Computed properties of RbIn3Se2 (P6/mmm)

This crystal was built from RbAu3Se2 (P-3m1) by replacing Au by In.

Structure relaxed by PBEsol in the program GPAW. Relaxed separately: the machine-learned potential PET-OMAD-S, r2SCAN (VASP) and PBE (VASP).

Computing times, on virtual CPUs of a shared server
Method | k-points | One run
PBEsol (GPAW) | 7×7×7 | 77 s on 2 CPUs
PBE (VASP) | 7×7×7 | not given
r2SCAN (VASP) | 7×7×7 | not given
PET-OMAD-S | n/a | under 1 s on 1 CPU
One run is the wall time to compute the 6-atom cell from scratch, at fixed geometry with those k-points, plus any analysis of its bands, orbitals and charges, which differs between methods.

An atom moved by 0.8 Å as the cell relaxed, so its bonds may not be those that it was built with. A machine-learned potential finds that this structure, once disturbed, distorts and gains at least 154 meV per atom. The density of states is a broadened average over interpolated bands, and can be 20% or more from the value at the Fermi level itself.

Formation energy (eV/atom): PBEsol gives −0.329, PET-OMAD-S gives −0.330, PBE gives −0.333
Volume per atom (Å³): PBEsol gives 28.08, PET-OMAD-S gives 28.68, r2SCAN gives 29.43, PBE gives 30.81
Bulk modulus (GPa): PET-OMAD-S gives 29
Density of states at E_F (states/eV per atom): PBEsol gives 0.34, r2SCAN gives 0.30, PBE gives 0.35
Highest phonon at Γ (cm⁻¹): PBEsol gives 146, PET-OMAD-S gives 137, r2SCAN gives 141

It has no band gap in PBEsol, and the states at the Fermi level are mainly Se p, In p and In s.

At 0 K, PBEsol finds it unstable, with imaginary vibration at the zone centre (down to 49i cm⁻¹).

data_RbIn3Se2
_symmetry_space_group_name_H-M 'P6/mmm'
_symmetry_Int_Tables_number 191
_cell_length_a 6.394
_cell_length_b 6.394
_cell_length_c 4.759
_cell_angle_alpha 90
_cell_angle_beta 90
_cell_angle_gamma 120
loop_
_atom_site_label
_atom_site_fract_x
_atom_site_fract_y
_atom_site_fract_z
Se1 0.3333 0.6667 0.5
Rb1 0 0 0.5
In1 0 0.5 0